Relaxed structures: Be3Mg

In Be3Mg, a fraction x of the Mg atoms was replaced by Ga. Every composition used one cell of 12 atoms with 3 of these sites, and the atoms and the lattice relaxed.

Be3Ga (P-6m2), relaxed in PBEsol:
{"group": "P-6m2", "cell": {"a": 2.464, "c": 8.339}, "sites": [["Be", "1a", 0, 0, 0], ["Be", "2i", "2/3", "1/3", 0.2075], ["Ga", "1b", 0, 0, 0.5]]}
